HfV3O8 (P-4m2)

HfV3O8 was modelled from HfZr3O8 (P-4m2; itself made from ZrO2 by substitution) by replacing Zr by V.

Method
We optimised the atoms and lattice with plane-wave PBE in VASP, keeping the symmetry. For comparison we relaxed it with the machine-learned potential MACE-MPA-0.

Computing times, on virtual CPUs of a shared server
Method | k-points | One run
PBE (VASP) | 7×7×2 | 3.7 min on 2 CPUs
MACE-MPA-0 | n/a | under 1 s on 1 CPU
One run is the wall time to compute the 12-atom cell from scratch, at fixed geometry with those k-points, plus any analysis of its bands, orbitals and charges, which differs between methods.

A machine-learned potential finds that this structure, once disturbed, distorts and gains at least 99 meV per atom. PBE often misses the gap of magnetic compounds like this one. Bulk HfV3O8 was computed with parallel spins. At its relaxed geometry under PBE, one antiparallel start ends about 105 meV per magnetic atom higher, and no other order was tried.

Structure
data_HfV3O8
_symmetry_space_group_name_H-M 'P-4m2'
_symmetry_Int_Tables_number 115
_cell_length_a 3.398
_cell_length_b 3.398
_cell_length_c 10.536
_cell_angle_alpha 90
_cell_angle_beta 90
_cell_angle_gamma 90
loop_
_atom_site_label
_atom_site_fract_x
_atom_site_fract_y
_atom_site_fract_z
O1 0 0.5 0.1724
O2 0 0.5 0.4217
O3 0.5 0 0.3341
O4 0.5 0 0.0957
V1 0.5 0.5 0.2523
V2 0 0 0.5
Hf1 0 0 0

Properties
Property | Method and value
Formation energy (eV/atom) | PBE gives −2.453
Spin moment per atom (μB) | PBE gives 0.25
Volume per atom (Å³) | PBE gives 10.14, MACE-MPA-0 gives 9.95
Highest TO phonon at Γ (cm⁻¹) | PBE gives 726, MACE-MPA-0 gives 641

It has no band gap in PBE. mBJ in the program VASP has no result, as it failed a test of convergence.

Stability
At 0 K, PBE finds it unstable, with imaginary vibration at the zone centre (down to 131i cm⁻¹).